Relaxed structures: Hg3ZnS2Se2

In Hg3ZnS2Se2, one Se atom in 8 was replaced by As or Br. All runs used one cell of 32 atoms, in which the atoms and the lattice relaxed.

Hg3ZnS2Se2 (Pmm2), relaxed in vdW-DF3-opt1 (Quantum ESPRESSO):
{"group": "Pmm2", "cell": {"a": 4.125, "b": 8.376, "c": 5.952}, "sites": [["Hg", "1a", 0, 0, 0.2433], ["Hg", "2h", 0.5, 0.2612, 0.7647], ["S", "1c", 0.5, 0, 0.9868], ["S", "1d", 0.5, 0.5, 0.0364], ["Se", "2g", 0, 0.266, 0.4832], ["Zn", "1b", 0, 0.5, 0.2377]]}

Hg3ZnS2Se2 (Pmm2), relaxed in r2SCAN+D3(BJ) (our DFT code):
{"group": "Pmm2", "cell": {"a": 4.115, "b": 8.357, "c": 5.925}, "sites": [["Hg", "1a", 0, 0, 0.244], ["Hg", "2h", 0.5, 0.2609, 0.7646], ["S", "1c", 0.5, 0, 0.987], ["S", "1d", 0.5, 0.5, 0.0355], ["Se", "2g", 0, 0.266, 0.4833], ["Zn", "1b", 0, 0.5, 0.2375]]}

Hg3ZnS2Se2 (Pmm2), relaxed in HSE06 (our DFT code):
{"group": "Pmm2", "cell": {"a": 4.166, "b": 8.397, "c": 5.941}, "sites": [["Hg", "1a", 0, 0, 0.2417], ["Hg", "2h", 0.5, 0.2598, 0.7629], ["S", "1c", 0.5, 0, 0.9896], ["S", "1d", 0.5, 0.5, 0.0322], ["Se", "2g", 0, 0.264, 0.4861], ["Zn", "1b", 0, 0.5, 0.2386]]}

Hg3ZnS2Se2 (Pmm2), relaxed in LDA (CP2K):
{"group": "Pmm2", "cell": {"a": 4.078, "b": 8.262, "c": 5.861}, "sites": [["Hg", "1a", 0, 0, 0.2421], ["Hg", "2h", 0.5, 0.2611, 0.7644], ["S", "1c", 0.5, 0, 0.9875], ["S", "1d", 0.5, 0.5, 0.0357], ["Se", "2g", 0, 0.2654, 0.4842], ["Zn", "1b", 0, 0.5, 0.2375]]}

As substituting for Se in Hg3ZnS2Se2 (Pmm2), 1 in 8, relaxed in r2SCAN (our DFT code):
32
Lattice="8.2458 0.0001 5.976 -8.2458 0.0001 5.976 0 -8.3766 5.9759" pbc="T T T"
Hg 0 -0.153 1.554
As 0 -2.318 2.845
Hg -1.894 -2.136 4.522
Hg 1.894 -2.136 4.522
S -2.068 -4.153 6.205
S 2.068 -4.153 6.205
Zn -4.127 -4.186 7.407
Zn 0 -4.198 7.406
Zn 4.127 -4.186 7.407
Hg -4.155 -0.05 7.429
Hg 4.155 -0.05 7.429
Hg 0 -0.026 7.427
Se 0 -6.175 8.849
Se -4.136 -6.167 8.854
Se 4.136 -6.167 8.854
Se -4.143 -2.235 8.899
Se 0 -2.235 8.887
Se 4.143 -2.235 8.899
Hg -2.063 -6.199 10.516
Hg 2.063 -6.199 10.516
Hg -6.18 -6.121 10.552
Hg 6.18 -6.121 10.552
Hg -2.073 -2.123 10.566
Hg 2.073 -2.123 10.566
S -2.079 -8.366 11.894
S 2.079 -8.366 11.894
S -6.205 -8.326 11.877
S 6.205 -8.326 11.877
S -2.073 -4.189 12.134
S 2.073 -4.189 12.134
Zn 0 -4.245 13.328
Se 0 -6.174 14.842

As substituting for Se in Hg3ZnS2Se2 (Pmm2), 1 in 8, relaxed in PBEsol (our DFT code):
32
Lattice="8.2014 -0.0007 5.9186 -8.2014 -0.0007 5.9186 0 -8.3115 5.9196" pbc="T T T"
Hg 0 -0.125 1.525
As 0 -2.28 2.827
Hg -1.908 -2.139 4.482
Hg 1.908 -2.139 4.482
S -2.058 -4.127 6.138
S 2.058 -4.127 6.138
Zn 0 -4.158 7.33
Zn -4.106 -4.147 7.335
Zn 4.106 -4.147 7.335
Hg -4.124 -0.034 7.348
Hg 0 -0.015 7.343
Hg 4.124 -0.034 7.348
Se -4.113 -6.117 8.778
Se 0 -6.123 8.773
Se 4.113 -6.117 8.778
Se -4.119 -2.204 8.815
Se 0 -2.205 8.802
Se 4.119 -2.204 8.815
Hg -2.052 -6.16 10.422
Hg 2.052 -6.16 10.422
Hg -6.151 -6.099 10.456
Hg 6.151 -6.099 10.456
Hg -2.059 -2.122 10.462
Hg 2.059 -2.122 10.462
S -6.171 -8.273 11.771
S -2.064 -8.308 11.778
S 2.064 -8.308 11.778
S 6.171 -8.273 11.771
S -2.061 -4.158 12.016
S 2.061 -4.158 12.016
Zn 0 -4.198 13.204
Se 0 -6.124 14.706

As substituting for Se in Hg3ZnS2Se2 (Pmm2), 1 in 8, relaxed in vdW-DF3-opt1 (Quantum ESPRESSO):
32
Lattice="8.2203 0.0026 5.9662 -8.2203 0.0026 5.9662 0 -8.3557 5.9625" pbc="T T T"
Hg 0 -0.141 1.555
As 0 -2.325 2.834
Hg -1.897 -2.126 4.523
Hg 1.897 -2.126 4.523
S -2.063 -4.136 6.197
S 2.063 -4.136 6.197
Zn -4.117 -4.175 7.391
Zn 0 -4.187 7.386
Zn 4.117 -4.175 7.391
Hg -4.142 -0.054 7.417
Hg 4.142 -0.054 7.417
Hg 0 -0.025 7.418
Se -4.127 -6.152 8.831
Se 0 -6.155 8.83
Se 4.127 -6.152 8.831
Se -4.133 -2.234 8.885
Se 0 -2.233 8.869
Se 4.133 -2.234 8.885
Hg -2.061 -6.176 10.495
Hg 2.061 -6.176 10.495
Hg -6.161 -6.098 10.536
Hg 6.161 -6.098 10.536
Hg -2.065 -2.111 10.549
Hg 2.065 -2.111 10.549
S -6.19 -8.299 11.854
S -2.072 -8.339 11.869
S 2.072 -8.339 11.869
S 6.19 -8.299 11.854
S -2.067 -4.173 12.113
S 2.067 -4.173 12.113
Zn 0 -4.242 13.291
Se 0 -6.154 14.815

As substituting for Se in Hg3ZnS2Se2 (Pmm2), 1 in 8, relaxed in r2SCAN+D3(BJ) (our DFT code):
32
Lattice="8.1903 0.0026 5.9482 -8.1903 0.0026 5.9482 0 -8.3294 5.9445" pbc="T T T"
Hg 0 -0.156 1.547
As 0 -2.316 2.826
Hg -1.877 -2.112 4.505
Hg 1.877 -2.112 4.505
S -2.055 -4.121 6.176
S 2.055 -4.121 6.176
Zn -4.102 -4.163 7.368
Zn 0 -4.176 7.366
Zn 4.102 -4.163 7.368
Hg -4.131 -0.056 7.401
Hg 4.131 -0.056 7.401
Hg 0 -0.031 7.4
Se -4.109 -6.135 8.805
Se 0 -6.143 8.8
Se 4.109 -6.135 8.805
Se 0 -2.228 8.847
Se -4.119 -2.228 8.86
Se 4.119 -2.228 8.86
Hg -2.049 -6.158 10.464
Hg 2.049 -6.158 10.464
Hg -6.138 -6.07 10.5
Hg 6.138 -6.07 10.5
Hg -2.06 -2.1 10.52
Hg 2.06 -2.1 10.52
S -6.165 -8.268 11.814
S -2.067 -8.314 11.837
S 2.067 -8.314 11.837
S 6.165 -8.268 11.814
S -2.059 -4.161 12.072
S 2.059 -4.161 12.072
Zn 0 -4.224 13.256
Se 0 -6.139 14.767

As substituting for Se in Hg3ZnS2Se2 (Pmm2), 1 in 8, relaxed in LDA (CP2K):
32
Lattice="8.1344 -0.0007 5.8695 -8.1344 -0.0007 5.8695 0 -8.2456 5.8705" pbc="T T T"
Hg 0 -0.117 1.511
As 0 -2.263 2.804
Hg -1.9 -2.126 4.447
Hg 1.9 -2.126 4.447
S -2.041 -4.094 6.091
S 2.041 -4.094 6.091
Zn -4.073 -4.114 7.272
Zn 0 -4.127 7.267
Zn 4.073 -4.114 7.272
Hg -4.092 -0.032 7.29
Hg 0 -0.019 7.283
Hg 4.092 -0.032 7.29
Se -4.079 -6.066 8.704
Se 0 -6.073 8.7
Se 4.079 -6.066 8.704
Se -4.083 -2.188 8.742
Se 0 -2.192 8.728
Se 4.083 -2.188 8.742
Hg -2.036 -6.11 10.337
Hg 2.036 -6.11 10.337
Hg -6.103 -6.046 10.365
Hg 6.103 -6.046 10.365
Hg -2.04 -2.108 10.375
Hg 2.04 -2.108 10.375
S -6.122 -8.206 11.672
S -2.048 -8.245 11.678
S 2.048 -8.245 11.678
S 6.122 -8.206 11.672
S -2.044 -4.127 11.921
S 2.044 -4.127 11.921
Zn 0 -4.163 13.093
Se 0 -6.076 14.579

Br substituting for Se in Hg3ZnS2Se2 (Pmm2), 1 in 8, relaxed in r2SCAN (our DFT code):
32
Lattice="8.2984 -0.0037 6.0105 -8.2984 -0.0037 6.0105 0 -8.4712 6.0157" pbc="T T T"
Br 0 -2.234 2.853
Hg -2.341 -2.214 4.801
Hg 2.341 -2.214 4.801
S -6.168 -0.046 5.886
S 6.168 -0.046 5.886
S -2.08 -4.278 6.248
S 2.08 -4.278 6.248
Hg 0 -8.133 7.157
Zn -4.175 -4.263 7.453
Zn 4.175 -4.263 7.453
Zn 0 -4.226 7.467
Se -4.136 -6.219 8.923
Se 0 -6.209 8.927
Se 4.136 -6.219 8.923
Se -4.175 -2.262 8.892
Se 4.175 -2.262 8.892
Se 0 -2.246 8.904
Hg -6.197 -6.288 10.594
Hg -2.079 -6.292 10.613
Hg 2.079 -6.292 10.613
Hg 6.197 -6.288 10.594
Hg -2.071 -2.281 10.569
Hg 2.071 -2.281 10.569
S -2.053 -8.466 11.972
S 2.053 -8.466 11.972
S -2.066 -4.258 12.234
S 2.066 -4.258 12.234
Zn 0 -4.294 13.409
Hg -4.144 -8.449 13.513
Hg 0 -8.436 13.547
Hg 4.144 -8.449 13.513
Se 0 -6.192 14.956

Br substituting for Se in Hg3ZnS2Se2 (Pmm2), 1 in 8, relaxed in PBEsol (our DFT code):
32
Lattice="8.2464 -0.0014 5.9546 -8.2464 -0.0014 5.9546 0 -8.3897 5.9566" pbc="T T T"
Br 0 -2.206 2.841
Hg -2.301 -2.187 4.74
Hg 2.301 -2.187 4.74
S -6.133 -0.041 5.842
S 6.133 -0.041 5.842
S -2.064 -4.235 6.182
S 2.064 -4.235 6.182
Hg 0 -8.094 7.117
Zn -4.146 -4.221 7.377
Zn 0 -4.188 7.393
Zn 4.146 -4.221 7.377
Se -4.114 -6.165 8.844
Se 4.114 -6.165 8.844
Se -4.148 -2.232 8.811
Se 0 -2.221 8.83
Se 4.148 -2.232 8.811
Se 0 -6.156 8.851
Hg -6.165 -6.225 10.498
Hg -2.068 -6.219 10.511
Hg 2.068 -6.219 10.511
Hg 6.165 -6.225 10.498
Hg -2.065 -2.24 10.471
Hg 2.065 -2.24 10.471
S -2.04 -8.378 11.858
S 2.04 -8.378 11.858
S -2.054 -4.208 12.112
S 2.054 -4.208 12.112
Zn 0 -4.254 13.277
Hg -4.114 -8.367 13.371
Hg 0 -8.364 13.404
Hg 4.114 -8.367 13.371
Se 0 -6.141 14.817

Br substituting for Se in Hg3ZnS2Se2 (Pmm2), 1 in 8, relaxed in vdW-DF3-opt1 (Quantum ESPRESSO):
32
Lattice="8.2612 -0.0045 5.9983 -8.2612 -0.0045 5.9983 0 -8.441 6.0046" pbc="T T T"
Br 0 -2.207 2.853
Hg -2.303 -2.209 4.779
Hg 2.303 -2.209 4.779
S -6.135 -0.056 5.875
S 6.135 -0.056 5.875
S -2.068 -4.266 6.237
S 2.068 -4.266 6.237
Hg 0 -8.137 7.164
Zn -4.154 -4.245 7.429
Zn 0 -4.213 7.447
Zn 4.154 -4.245 7.429
Se -4.118 -6.189 8.905
Se 0 -6.187 8.907
Se 4.118 -6.189 8.905
Se -4.164 -2.254 8.868
Se 4.164 -2.254 8.868
Se 0 -2.239 8.882
Hg -2.07 -2.28 10.54
Hg 2.07 -2.28 10.54
Hg -6.167 -6.277 10.585
Hg -2.068 -6.269 10.595
Hg 2.068 -6.269 10.595
Hg 6.167 -6.277 10.585
S -2.036 -8.435 11.949
S 2.036 -8.435 11.949
S -2.056 -4.242 12.211
S 2.056 -4.242 12.211
Zn 0 -4.272 13.379
Hg -4.117 -8.415 13.489
Hg 0 -8.394 13.538
Hg 4.117 -8.415 13.489
Se 0 -6.154 14.935

Br substituting for Se in Hg3ZnS2Se2 (Pmm2), 1 in 8, relaxed in r2SCAN+D3(BJ) (our DFT code):
32
Lattice="8.2394 -0.0043 5.9811 -8.2394 -0.0043 5.9811 0 -8.4278 5.9872" pbc="T T T"
Br 0 -2.207 2.841
Hg -2.312 -2.203 4.775
Hg 2.312 -2.203 4.775
S -6.119 -0.056 5.856
S 6.119 -0.056 5.856
S -2.062 -4.259 6.215
S 2.062 -4.259 6.215
Hg 0 -8.103 7.131
Zn -4.143 -4.24 7.41
Zn 0 -4.207 7.427
Zn 4.143 -4.24 7.41
Se -4.152 -2.251 8.843
Se 4.152 -2.251 8.843
Se -4.106 -6.183 8.879
Se 0 -6.178 8.883
Se 4.106 -6.183 8.879
Se 0 -2.235 8.856
Hg -2.061 -2.276 10.512
Hg 2.061 -2.276 10.512
Hg -6.149 -6.267 10.552
Hg -2.063 -6.262 10.567
Hg 2.063 -6.262 10.567
Hg 6.149 -6.267 10.552
S -2.031 -8.423 11.913
S 2.031 -8.423 11.913
S -2.051 -4.235 12.174
S 2.051 -4.235 12.174
Zn 0 -4.264 13.343
Hg -4.107 -8.403 13.454
Hg 0 -8.381 13.501
Hg 4.107 -8.403 13.454
Se 0 -6.147 14.891

Br substituting for Se in Hg3ZnS2Se2 (Pmm2), 1 in 8, relaxed in LDA (CP2K):
32
Lattice="8.1683 -0.0015 5.9068 -8.1683 -0.0015 5.9068 0 -8.323 5.909" pbc="T T T"
Br 0 -2.18 2.816
Hg -2.259 -2.17 4.694
Hg 2.259 -2.17 4.694
S -6.07 -0.045 5.794
S 6.07 -0.045 5.794
S -2.043 -4.201 6.138
S 2.043 -4.201 6.138
Hg 0 -8.049 7.073
Zn -4.105 -4.187 7.313
Zn 0 -4.154 7.332
Zn 4.105 -4.187 7.313
Se -4.115 -2.218 8.737
Se 4.115 -2.218 8.737
Se -4.078 -6.112 8.772
Se 0 -6.106 8.777
Se 4.078 -6.112 8.772
Se 0 -2.205 8.759
Hg -6.106 -6.178 10.421
Hg -2.048 -6.167 10.424
Hg 2.048 -6.167 10.424
Hg 6.106 -6.178 10.421
Hg -2.053 -2.225 10.381
Hg 2.053 -2.225 10.381
S -2.017 -8.308 11.764
S 2.017 -8.308 11.764
S -2.036 -4.173 12.017
S 2.036 -4.173 12.017
Zn 0 -4.223 13.162
Hg -4.07 -8.302 13.269
Hg 0 -8.292 13.31
Hg 4.07 -8.302 13.269
Se 0 -6.082 14.702
